Relaxed structures: Al7P2As5

One point defect at a time was put into Al7P2As5: Al vacancy (site 5 of 7); As vacancy (site 3 of 5); As vacancy (site 4 of 5). The perfect cell has 42 atoms. Its lattice was held, and the atoms relaxed.

Al7P2As5 (Cm), relaxed in r2SCAN:
{"group": "Cm", "cell": {"a": 17.319, "b": 3.974, "c": 9.733, "beta": 112.0}, "sites": [["Al", "2a", 0.0009, 0, 0.9998], ["Al", "2a", 0.0746, 0.5, 0.7105], ["Al", "2a", 0.1431, 0, 0.4341], ["Al", "2a", 0.2168, 0.5, 0.1422], ["Al", "2a", 0.2826, 0, 0.8597], ["Al", "2a", 0.3576, 0.5, 0.574], ["Al", "2a", 0.4245, 0, 0.2797], ["As", "2a", 0.0731, 0.5, 0.9615], ["As", "2a", 0.2143, 0.5, 0.3931], ["As", "2a", 0.3558, 0.5, 0.8244], ["As", "2a", 0.4293, 0, 0.535], ["As", "2a", 0.4994, 0.5, 0.2503], ["P", "2a", 0.1436, 0, 0.6794], ["P", "2a", 0.2843, 0, 0.1062]]}

Al7P2As5 (Cm), relaxed in PBEsol:
{"group": "Cm", "cell": {"a": 17.301, "b": 3.971, "c": 9.724, "beta": 112.0}, "sites": [["Al", "2a", 0.0011, 0, 0.9999], ["Al", "2a", 0.0747, 0.5, 0.71], ["Al", "2a", 0.1431, 0, 0.4345], ["Al", "2a", 0.2169, 0.5, 0.1421], ["Al", "2a", 0.2824, 0, 0.8599], ["Al", "2a", 0.3577, 0.5, 0.5743], ["Al", "2a", 0.4243, 0, 0.2792], ["As", "2a", 0.0731, 0.5, 0.9611], ["As", "2a", 0.2143, 0.5, 0.3931], ["As", "2a", 0.3558, 0.5, 0.8248], ["As", "2a", 0.4294, 0, 0.5348], ["As", "2a", 0.4995, 0.5, 0.2505], ["P", "2a", 0.1437, 0, 0.6795], ["P", "2a", 0.2841, 0, 0.1062]]}

A neutral Al vacancy (site 5 of 7) in Al7P2As5 (Cm), 42-atom cell, relaxed in r2SCAN:
41
Lattice="-3.6463 0 9.0239 8.6593 -5.9617 -0.0002 8.6593 5.9617 -0.0002" pbc="T T T"
Al 8.673 -1.987 0.03
As 7.132 3.974 0.205
As 7.259 -3.96 0.347
As 7.259 -0.014 0.347
Al 3.247 -1.987 1.244
Al 11.925 0.005 1.238
Al 3.265 1.982 1.238
As 10.543 -1.987 1.634
As 1.813 -0.022 1.559
As 10.472 2.01 1.559
Al 6.262 3.974 2.535
Al 6.322 -3.969 2.617
Al 6.322 -0.006 2.617
P 4.999 -1.987 2.887
P 13.649 0.012 2.894
P 4.99 1.975 2.895
Al 0.909 -0.002 3.841
Al 9.568 1.989 3.84
Al 9.639 -1.987 3.943
As 8.16 3.974 4.146
As 8.204 -3.964 4.207
As 8.204 -0.01 4.207
Al 4.13 -1.987 5.112
Al 12.754 -0.032 5.118
Al 4.095 2.019 5.118
As 2.739 -0.003 5.471
As 11.398 1.99 5.471
As 11.393 -1.987 5.693
Al 7.408 -3.952 6.53
Al 7.408 -0.022 6.53
Al 7.336 3.974 6.477
As 5.957 -1.987 6.781
As -2.708 0.013 6.751
As 5.951 1.974 6.751
Al 1.774 0.002 7.741
Al 10.433 1.985 7.741
P 0.472 -1.987 8.046
P 9.173 0.031 8.09
P 0.514 1.956 8.09
Al 13.606 -0.008 8.976
Al 4.946 1.996 8.976

A neutral Al vacancy (site 5 of 7) in Al7P2As5 (Cm), 42-atom cell, relaxed in PBEsol:
41
Lattice="-3.6424 0 9.0157 8.6505 -5.9572 -0.0001 8.6505 5.9572 -0.0001" pbc="T T T"
Al 8.672 -1.986 0.053
As 6.998 3.971 0.076
As 7.247 -3.959 0.354
As 7.247 -0.012 0.354
Al 3.242 -1.986 1.236
Al 11.918 0.013 1.215
Al 3.267 1.973 1.215
As 1.799 -0.023 1.537
As 10.45 2.009 1.537
As 10.549 -1.986 1.658
Al 6.24 3.971 2.48
Al 6.313 -3.967 2.627
Al 6.313 -0.005 2.627
P 4.99 -1.986 2.887
P 13.626 0.01 2.89
P 4.975 1.976 2.89
Al 0.913 -0.004 3.828
Al 9.564 1.99 3.828
Al 9.656 -1.986 3.976
As 8.138 3.971 4.106
As 8.203 -3.959 4.218
As 8.203 -0.012 4.218
Al 4.133 -1.986 5.114
Al 12.738 -0.046 5.117
Al 4.087 2.032 5.117
As 2.737 0 5.47
As 11.388 1.986 5.47
As 11.369 -1.986 5.815
Al 7.331 3.971 6.455
Al 7.432 -3.941 6.553
Al 7.432 -0.03 6.553
As 5.952 -5.936 6.744
As 5.952 1.965 6.744
As 5.959 -1.986 6.791
Al 1.759 0.011 7.741
Al 10.409 1.975 7.741
P 0.472 -1.986 8.03
P 9.236 -0.043 8.08
P 0.585 2.029 8.08
Al 13.562 -0.033 8.957
Al 4.912 2.018 8.957

A neutral As vacancy (site 3 of 5) in Al7P2As5 (Cm), 42-atom cell, spin-polarized, relaxed in r2SCAN:
41
Lattice="-3.6463 0 9.0239 8.6593 -5.9617 -0.0002 8.6593 5.9617 -0.0002" pbc="T T T"
Al 8.656 -5.95 -0.001
Al 8.656 1.976 -0.001
As 7.257 3.974 0.276
As 7.271 -3.965 0.386
Al 8.76 -1.987 0.439
As 7.271 -0.009 0.386
Al 11.945 -0.195 1.235
Al 3.285 2.182 1.235
Al 3.255 -1.987 1.313
As 1.887 0.108 1.579
As 10.546 1.879 1.578
Al 6.272 -3.999 2.618
Al 6.272 0.024 2.618
Al 6.34 3.974 2.576
P 13.647 -0.042 2.886
P 4.987 2.029 2.887
P 4.992 -1.987 2.971
Al 9.446 -1.987 3.432
Al 0.919 0.024 3.841
Al 9.578 1.963 3.841
As 8.16 -3.965 4.182
As 8.16 -0.009 4.182
As 8.217 3.974 4.169
Al 12.751 -0.034 5.092
Al 4.092 2.021 5.093
Al 4.146 -1.987 5.236
As 11.278 -1.987 5.248
As 2.739 0.009 5.494
As 11.398 1.979 5.494
Al 7.33 -3.942 6.51
Al 7.33 -0.032 6.51
Al 7.347 3.974 6.486
As -2.726 0 6.744
As 5.933 1.987 6.743
As 5.937 -1.987 7.016
Al 10.443 -1.987 7.603
Al 1.794 -0.016 7.767
Al 10.453 2.003 7.766
P 9.156 -0.015 8.042
P 0.497 2.002 8.043
P 0.467 -1.987 8.094

A neutral As vacancy (site 3 of 5) in Al7P2As5 (Cm), 42-atom cell, spin-polarized, relaxed in PBEsol:
41
Lattice="-3.6424 0 9.0157 8.6505 -5.9572 -0.0001 8.6505 5.9572 -0.0001" pbc="T T T"
Al 8.654 -5.948 0.001
Al 8.654 1.977 0.001
As 7.247 3.971 0.268
As 7.274 -3.959 0.391
As 7.274 -0.013 0.391
Al 8.779 -1.986 0.472
Al 11.905 -0.258 1.236
Al 3.254 2.243 1.236
Al 3.253 -1.986 1.319
As 1.9 0.128 1.571
As 10.55 1.858 1.571
Al 6.254 -3.999 2.614
Al 6.254 0.028 2.614
Al 6.33 3.971 2.571
P 13.621 -0.049 2.876
P 4.97 2.035 2.876
P 4.986 -1.986 2.979
Al 9.431 -1.986 3.389
Al 0.92 0.025 3.829
Al 9.571 1.96 3.829
As 8.147 -3.962 4.173
As 8.147 -0.009 4.173
As 8.211 3.971 4.16
Al 12.737 -0.039 5.084
Al 4.087 2.025 5.084
Al 4.146 -1.986 5.244
As 11.246 -1.986 5.22
As 2.735 0.011 5.491
As 11.386 1.975 5.491
Al 7.331 -3.935 6.511
Al 7.331 -0.037 6.511
Al 7.348 3.971 6.481
As -2.719 0.001 6.732
As 5.931 1.985 6.732
As 5.931 -1.986 7.035
Al 10.429 -1.986 7.584
Al 1.795 -0.018 7.766
Al 10.446 2.004 7.766
P 9.15 -0.019 8.049
P 0.499 2.005 8.049
P 0.47 -1.986 8.094

A neutral As vacancy (site 4 of 5) in Al7P2As5 (Cm), 42-atom cell, spin-polarized, relaxed in r2SCAN:
41
Lattice="-3.6463 0 9.0239 8.6593 -5.9617 -0.0002 8.6593 5.9617 -0.0002" pbc="T T T"
Al 8.681 -1.987 0.131
As 7.148 3.974 0.138
As 7.259 -3.977 0.361
As 7.259 0.003 0.361
Al 3.263 -1.987 1.255
Al 11.902 -0.021 1.278
Al 3.243 2.009 1.279
As 1.847 -0.005 1.565
As 10.507 1.992 1.564
As 10.529 -1.987 1.824
Al 6.32 3.974 2.483
Al 6.349 -3.95 2.64
Al 6.349 -0.025 2.64
P 5.001 -1.987 2.92
P 13.695 -0.002 2.861
P 5.035 1.99 2.861
Al 0.924 0.006 3.845
Al 9.583 1.981 3.845
As 8.186 3.974 4.134
As 8.236 -3.95 4.239
As 8.236 -0.025 4.239
Al 9.765 -1.987 4.298
Al 12.778 -0.214 5.043
Al 4.119 2.201 5.043
Al 4.125 -1.987 5.15
As 2.766 0.105 5.465
As 11.425 1.882 5.464
Al 7.293 -4.005 6.493
Al 7.293 0.031 6.493
Al 7.356 3.974 6.465
As 5.895 2.034 6.741
As 5.895 5.914 6.741
As 5.932 -1.987 6.843
Al 10.273 -1.987 7.438
Al 1.782 0.017 7.732
Al 10.442 1.97 7.732
P 0.497 -1.987 8.037
P 9.086 0.016 8.055
P 0.427 1.971 8.055
Al 13.628 -0.027 9.005
Al 4.968 2.014 9.006

A neutral As vacancy (site 4 of 5) in Al7P2As5 (Cm), 42-atom cell, spin-polarized, relaxed in PBEsol:
41
Lattice="-3.6424 0 9.0157 8.6505 -5.9572 -0.0001 8.6505 5.9572 -0.0001" pbc="T T T"
Al 8.684 -1.986 0.14
As 7.141 3.971 0.165
As 7.248 -3.967 0.366
As 7.248 -0.005 0.366
Al 3.258 -1.986 1.263
Al 11.916 -0.014 1.267
Al 3.266 2 1.267
As 1.847 0.001 1.554
As 10.498 1.985 1.554
As 10.552 -1.986 1.816
Al 6.283 3.971 2.506
Al 6.374 -3.933 2.662
Al 6.374 -0.038 2.662
P 5.006 -1.986 2.92
P 13.678 0.016 2.881
P 5.027 1.969 2.882
Al 0.902 0.003 3.829
Al 9.553 1.983 3.829
As 8.153 3.971 4.125
As 8.294 -3.896 4.24
As 8.294 -0.076 4.24
Al 9.965 -1.986 4.323
Al 12.647 -0.131 5.026
Al 3.996 2.117 5.026
Al 4.144 -1.986 5.15
As 2.73 0.031 5.464
As 11.381 1.955 5.464
Al 7.307 3.971 6.449
Al 7.29 -4.009 6.469
Al 7.29 0.038 6.469
As 14.485 -0.043 6.695
As 5.835 2.029 6.695
As 5.944 -1.986 6.846
Al 10.306 -1.986 7.458
Al 1.768 -0.006 7.735
Al 10.418 1.992 7.735
P 0.455 -1.986 8.032
P 9.089 0.02 8.028
P 0.439 1.965 8.028
Al 13.612 -0.018 8.987
Al 4.962 2.004 8.987
